Relaxed structures: Al3N2As

Biaxial strain was applied to Al3N2As in the (001) plane. Positive strain is tensile. Indices refer to the conventional cell of the ordered crystal (Cmc21). The atoms and the rest of the lattice relaxed, so that the only stress is the imposed one.

Al3N2As (Cmc21), relaxed in HSE06 (VASP):
{"group": "Cmc2_1", "cell": {"a": 10.283, "b": 5.805, "c": 5.373}, "sites": [["Al", "4a", 0, 0.2419, 0.5715], ["Al", "8b", 0.1974, 0.3567, 0.9733], ["As", "4a", 0, 0.1774, 0.1187], ["N", "8b", 0.1786, 0.3465, 0.6191]]}

Al3N2As (Cmc21), relaxed in TM (VASP):
{"group": "Cmc2_1", "cell": {"a": 10.308, "b": 5.794, "c": 5.356}, "sites": [["Al", "4a", 0, 0.2449, 0.5761], ["Al", "8b", 0.1977, 0.3566, 0.9723], ["As", "4a", 0, 0.1775, 0.1182], ["N", "8b", 0.1791, 0.3466, 0.6181]]}

Al3N2As (Cmc21), +0.75% biaxial strain in the (001) plane, relaxed in HSE06 (VASP):
{"group": "Cmc2_1", "cell": {"a": 10.36, "b": 5.849, "c": 5.349}, "sites": [["Al", "4a", 0, 0.2419, 0.573], ["Al", "8b", 0.1973, 0.3566, 0.9742], ["As", "4a", 0, 0.1773, 0.1172], ["N", "8b", 0.1787, 0.3466, 0.6182]]}

Al3N2As (Cmc21), +0.75% biaxial strain in the (001) plane, relaxed in PBEsol (VASP):
{"group": "Cmc2_1", "cell": {"a": 10.401, "b": 5.859, "c": 5.348}, "sites": [["Al", "4a", 0, 0.2446, 0.5763], ["Al", "8b", 0.1979, 0.3568, 0.9736], ["As", "4a", 0, 0.1772, 0.1163], ["N", "8b", 0.179, 0.3469, 0.6175]]}

Al3N2As (Cmc21), +0.75% biaxial strain in the (001) plane, relaxed in r2SCAN (VASP):
{"group": "Cmc2_1", "cell": {"a": 10.386, "b": 5.857, "c": 5.344}, "sites": [["Al", "4a", 0, 0.2403, 0.5742], ["Al", "8b", 0.1969, 0.3565, 0.9746], ["As", "4a", 0, 0.1785, 0.1161], ["N", "8b", 0.1788, 0.3462, 0.6178]]}

Al3N2As (Cmc21), +0.75% biaxial strain in the (001) plane, relaxed in TM (VASP):
{"group": "Cmc2_1", "cell": {"a": 10.386, "b": 5.837, "c": 5.329}, "sites": [["Al", "4a", 0, 0.2449, 0.5778], ["Al", "8b", 0.1976, 0.3566, 0.9733], ["As", "4a", 0, 0.1775, 0.1165], ["N", "8b", 0.1792, 0.3467, 0.6171]]}

Al3N2As (Cmc21), +1.5% biaxial strain in the (001) plane, relaxed in HSE06 (VASP):
{"group": "Cmc2_1", "cell": {"a": 10.437, "b": 5.892, "c": 5.325}, "sites": [["Al", "4a", 0, 0.242, 0.5745], ["Al", "8b", 0.1973, 0.3566, 0.975], ["As", "4a", 0, 0.1774, 0.1156], ["N", "8b", 0.1788, 0.3468, 0.6174]]}

Al3N2As (Cmc21), +1.5% biaxial strain in the (001) plane, relaxed in PBEsol (VASP):
{"group": "Cmc2_1", "cell": {"a": 10.478, "b": 5.902, "c": 5.322}, "sites": [["Al", "4a", 0, 0.2447, 0.5779], ["Al", "8b", 0.1979, 0.3568, 0.9746], ["As", "4a", 0, 0.1772, 0.1146], ["N", "8b", 0.1792, 0.347, 0.6166]]}

Al3N2As (Cmc21), +1.5% biaxial strain in the (001) plane, relaxed in r2SCAN (VASP):
{"group": "Cmc2_1", "cell": {"a": 10.463, "b": 5.901, "c": 5.319}, "sites": [["Al", "4a", 0, 0.2403, 0.5759], ["Al", "8b", 0.197, 0.3565, 0.9754], ["As", "4a", 0, 0.1786, 0.1144], ["N", "8b", 0.179, 0.3464, 0.617]]}

Al3N2As (Cmc21), +1.5% biaxial strain in the (001) plane, relaxed in TM (VASP):
{"group": "Cmc2_1", "cell": {"a": 10.463, "b": 5.881, "c": 5.303}, "sites": [["Al", "4a", 0, 0.245, 0.5796], ["Al", "8b", 0.1976, 0.3566, 0.9742], ["As", "4a", 0, 0.1775, 0.1147], ["N", "8b", 0.1793, 0.3468, 0.6161]]}

Al3N2As (Cmc21), +2.25% biaxial strain in the (001) plane, relaxed in HSE06 (VASP):
{"group": "Cmc2_1", "cell": {"a": 10.514, "b": 5.936, "c": 5.3}, "sites": [["Al", "4a", 0, 0.2421, 0.576], ["Al", "8b", 0.1973, 0.3566, 0.976], ["As", "4a", 0, 0.1774, 0.1139], ["N", "8b", 0.179, 0.347, 0.6166]]}

Al3N2As (Cmc21), +2.25% biaxial strain in the (001) plane, relaxed in PBEsol (VASP):
{"group": "Cmc2_1", "cell": {"a": 10.556, "b": 5.946, "c": 5.295}, "sites": [["Al", "4a", 0, 0.2449, 0.5794], ["Al", "8b", 0.1978, 0.3568, 0.9757], ["As", "4a", 0, 0.1772, 0.1126], ["N", "8b", 0.1793, 0.3471, 0.6158]]}

Al3N2As (Cmc21), +2.25% biaxial strain in the (001) plane, relaxed in r2SCAN (VASP):
{"group": "Cmc2_1", "cell": {"a": 10.541, "b": 5.944, "c": 5.295}, "sites": [["Al", "4a", 0, 0.2403, 0.5776], ["Al", "8b", 0.197, 0.3565, 0.9761], ["As", "4a", 0, 0.1787, 0.1128], ["N", "8b", 0.1792, 0.3466, 0.6161]]}

Al3N2As (Cmc21), +2.25% biaxial strain in the (001) plane, relaxed in TM (VASP):
{"group": "Cmc2_1", "cell": {"a": 10.54, "b": 5.924, "c": 5.276}, "sites": [["Al", "4a", 0, 0.2452, 0.5812], ["Al", "8b", 0.1977, 0.3566, 0.9752], ["As", "4a", 0, 0.1776, 0.113], ["N", "8b", 0.1795, 0.347, 0.6152]]}

Al3N2As (Cmc21), +2.25% biaxial strain in the (001) plane, other dimensions held, relaxed in HSE06 (VASP):
{"group": "Cmc2_1", "cell": {"a": 10.514, "b": 5.936, "c": 5.374}, "sites": [["Al", "4a", 0, 0.2412, 0.5727], ["Al", "8b", 0.1971, 0.3565, 0.9752], ["As", "4a", 0, 0.1775, 0.1159], ["N", "8b", 0.1788, 0.3468, 0.618]]}

Al3N2As (Cmc21), +2.25% biaxial strain in the (001) plane, other dimensions held, relaxed in PBEsol (VASP):
{"group": "Cmc2_1", "cell": {"a": 10.556, "b": 5.946, "c": 5.374}, "sites": [["Al", "4a", 0, 0.244, 0.5761], ["Al", "8b", 0.1977, 0.3567, 0.9748], ["As", "4a", 0, 0.1774, 0.1147], ["N", "8b", 0.1792, 0.347, 0.6173]]}

Al3N2As (Cmc21), +2.25% biaxial strain in the (001) plane, other dimensions held, relaxed in r2SCAN (VASP):
{"group": "Cmc2_1", "cell": {"a": 10.541, "b": 5.944, "c": 5.369}, "sites": [["Al", "4a", 0, 0.2396, 0.5741], ["Al", "8b", 0.1968, 0.3565, 0.9755], ["As", "4a", 0, 0.1788, 0.1148], ["N", "8b", 0.179, 0.3464, 0.6176]]}

Al3N2As (Cmc21), +2.25% biaxial strain in the (001) plane, other dimensions held, relaxed in TM (VASP):
{"group": "Cmc2_1", "cell": {"a": 10.54, "b": 5.924, "c": 5.356}, "sites": [["Al", "4a", 0, 0.2442, 0.5777], ["Al", "8b", 0.1975, 0.3566, 0.9743], ["As", "4a", 0, 0.1778, 0.1152], ["N", "8b", 0.1793, 0.3469, 0.6168]]}
